Relaxed structures: Y2Ir4RhB4

One point defect at a time was put into Y2Ir4RhB4: Y vacancy; Rh-on-Ir antisite (site 1 of 2); Ir vacancy (site 2 of 2). The perfect cell has 33 atoms. Its lattice was held, and the atoms relaxed.

A neutral Y vacancy in Y2Ir4RhB4 (Fmmm), 33-atom cell, relaxed in r2SCAN:
{"group": "Fmm2", "cell": {"a": 9.682, "b": 16.458, "c": 11.349}, "sites": [["B", "8d", 0.1543, 0, 0.7971], ["B", "8d", 0.1612, 0, 0.5329], ["B", "16e", 0.156, 0.1651, 0.0344], ["B", "16e", 0.1605, 0.1663, 0.2975], ["Ir", "8b", 0.25, 0.25, 0.1641], ["Ir", "8b", 0.25, 0.25, 0.4166], ["Ir", "16e", 0.2447, 0.0846, 0.668], ["Ir", "16e", 0.246, 0.0826, 0.9155], ["Rh", "4a", 0, 0, 0.6622], ["Rh", "8c", 0, 0.1694, 0.1682], ["Y", "4a", 0, 0, 0.064], ["Y", "8c", 0, 0.1574, 0.5177], ["Y", "8c", 0, 0.1675, 0.806]]}

A neutral Y vacancy in Y2Ir4RhB4 (Fmmm), 33-atom cell, relaxed in PBEsol:
{"group": "Fmm2", "cell": {"a": 9.626, "b": 16.357, "c": 11.297}, "sites": [["B", "8d", 0.1526, 0, 0.7978], ["B", "8d", 0.1593, 0, 0.5325], ["B", "16e", 0.1546, 0.1651, 0.0337], ["B", "16e", 0.1587, 0.1663, 0.298], ["Ir", "8b", 0.25, 0.25, 0.1644], ["Ir", "8b", 0.25, 0.25, 0.4167], ["Ir", "16e", 0.2448, 0.0846, 0.6677], ["Ir", "16e", 0.2466, 0.0826, 0.9154], ["Rh", "4a", 0, 0, 0.6624], ["Rh", "8c", 0, 0.1696, 0.1679], ["Y", "4a", 0, 0, 0.0622], ["Y", "8c", 0, 0.1593, 0.519], ["Y", "8c", 0, 0.167, 0.8063]]}

A neutral Rh-on-Ir antisite (site 1 of 2) in Y2Ir4RhB4 (Fmmm), 33-atom cell, relaxed in r2SCAN:
{"group": "C2/m", "cell": {"a": 9.682, "b": 11.349, "c": 9.548, "beta": 120.47}, "sites": [["B", "8j", 0.0106, 0.3672, 0.8335], ["B", "8j", 0.1564, 0.1326, 0.4999], ["B", "8j", 0.1771, 0.1328, 0.1665], ["Ir", "2b", 0, 0.5, 0], ["Ir", "4g", 0, 0.2495, 0], ["Ir", "4i", 0.1666, 0, 0.3325], ["Ir", "4i", 0.1668, 0.5, 0.3333], ["Ir", "8j", 0.1665, 0.25, 0.3332], ["Rh", "2a", 0, 0, 0], ["Rh", "2c", 0, 0, 0.5], ["Rh", "4i", 0.1671, 0.5, 0.8338], ["Y", "4h", 0, 0.3596, 0.5], ["Y", "8j", 0.1671, 0.1406, 0.8329]]}

A neutral Rh-on-Ir antisite (site 1 of 2) in Y2Ir4RhB4 (Fmmm), 33-atom cell, relaxed in PBEsol:
{"group": "C2/m", "cell": {"a": 9.626, "b": 11.297, "c": 9.49, "beta": 120.48}, "sites": [["B", "8j", 0.0123, 0.3666, 0.8336], ["B", "8j", 0.1547, 0.1333, 0.4999], ["B", "8j", 0.1786, 0.1332, 0.1665], ["Ir", "2b", 0, 0.5, 0], ["Ir", "4g", 0, 0.2495, 0], ["Ir", "4i", 0.1666, 0, 0.3326], ["Ir", "4i", 0.1668, 0.5, 0.3333], ["Ir", "8j", 0.1665, 0.2499, 0.3332], ["Rh", "2a", 0, 0, 0], ["Rh", "2c", 0, 0, 0.5], ["Rh", "4i", 0.167, 0.5, 0.8337], ["Y", "4h", 0, 0.3595, 0.5], ["Y", "8j", 0.167, 0.1407, 0.833]]}

A neutral Ir vacancy (site 2 of 2) in Y2Ir4RhB4 (Fmmm), 33-atom cell, relaxed in r2SCAN:
{"group": "F222", "cell": {"a": 9.682, "b": 11.349, "c": 16.458}, "sites": [["B", "16k", 0.1533, 0.1351, 0.8329], ["B", "16k", 0.1567, 0.1326, 0.501], ["B", "16k", 0.1763, 0.1304, 0.1703], ["Ir", "4d", 0.25, 0.25, 0.75], ["Ir", "8h", 0.25, 0.25, 0.0854], ["Ir", "8h", 0.25, 0.25, 0.5832], ["Ir", "8i", 0.25, 0.0003, 0.75], ["Ir", "16k", 0.2497, 0, 0.0834], ["Rh", "4b", 0, 0, 0.5], ["Rh", "8g", 0, 0, 0.1678], ["Y", "8f", 0, 0.1396, 0], ["Y", "16k", 0.013, 0.142, 0.331]]}

A neutral Ir vacancy (site 2 of 2) in Y2Ir4RhB4 (Fmmm), 33-atom cell, relaxed in PBEsol:
{"group": "F222", "cell": {"a": 9.626, "b": 11.297, "c": 16.357}, "sites": [["B", "16k", 0.1516, 0.1357, 0.8331], ["B", "16k", 0.1553, 0.1331, 0.5008], ["B", "16k", 0.1755, 0.1311, 0.1713], ["Ir", "4d", 0.25, 0.25, 0.75], ["Ir", "8h", 0.25, 0.25, 0.0855], ["Ir", "8h", 0.25, 0.25, 0.5831], ["Ir", "8i", 0.25, 0.0017, 0.75], ["Ir", "16k", 0.2495, 0.0002, 0.0835], ["Rh", "4b", 0, 0, 0.5], ["Rh", "8g", 0, 0, 0.1679], ["Y", "8f", 0, 0.1398, 0], ["Y", "16k", 0.0128, 0.1422, 0.3307]]}
